Relaxed structures: FeS2

In FeS2, one S atom in 16 was replaced by Cl or Sb. All runs used one cell of 24 atoms, in which the atoms and the lattice relaxed.

Cl substituting for S in FeS2 (Pnnm), 1 in 16, spin-polarized, relaxed in PBE (VASP):
24
Lattice="-4.4697 5.4184 0 -4.5123 -5.4532 0 -4.491 -0.0174 6.7885" pbc="T T T"
S -5.39 3.37 0.007
S -5.636 -4.649 1.697
Fe -6.723 -2.73 1.697
Cl -3.282 -0.776 1.697
S -7.66 -0.704 1.697
S -5.836 0.652 1.697
Fe -6.726 2.633 1.697
S -8.078 -3.432 3.396
S -5.452 -2.054 3.416
Fe -8.955 -0.016 3.406
Fe -4.561 -0.018 3.432
S -8.028 2 3.413
S -5.39 3.37 3.388
Fe -6.747 -2.749 5.096
S -7.668 -0.714 5.105
S -10.294 0.641 5.076
S -5.803 0.658 5.106
Fe -6.726 2.687 5.086
S -7.647 4.722 5.078
S -8.05 -3.436 6.769
S -9.943 -2.071 6.767
Fe -13.446 -0.034 6.777
Fe -9.052 -0.035 6.751
S -8.056 2.003 6.786

Sb substituting for S in FeS2 (Pnnm), 1 in 16, spin-polarized, relaxed in PBE (VASP):
24
Lattice="-4.5733 5.5173 0 -4.4878 -5.4478 0 -4.5305 0.0348 6.8" pbc="T T T"
S -5.481 3.451 0.006
S -5.71 -4.659 1.7
Fe -6.774 -2.647 1.7
Sb -3.176 -0.672 1.7
S -7.725 -0.642 1.7
S -5.846 0.673 1.7
Fe -6.736 2.648 1.7
S -8.122 -3.368 3.423
S -5.472 -1.981 3.416
Fe -9.027 0.076 3.429
S -8.097 2.092 3.405
S -5.481 3.451 3.394
Fe -4.615 0.057 3.538
S -10.459 0.797 5.043
Fe -6.785 -2.683 5.094
S -7.73 -0.632 5.104
Fe -6.827 2.8 5.106
S -7.773 4.85 5.096
S -5.928 0.762 5.157
Fe -9.146 0.092 6.662
S -8.054 -3.39 6.795
S -10.003 -1.946 6.784
Fe -13.557 0.111 6.771
S -8.165 2.115 6.777
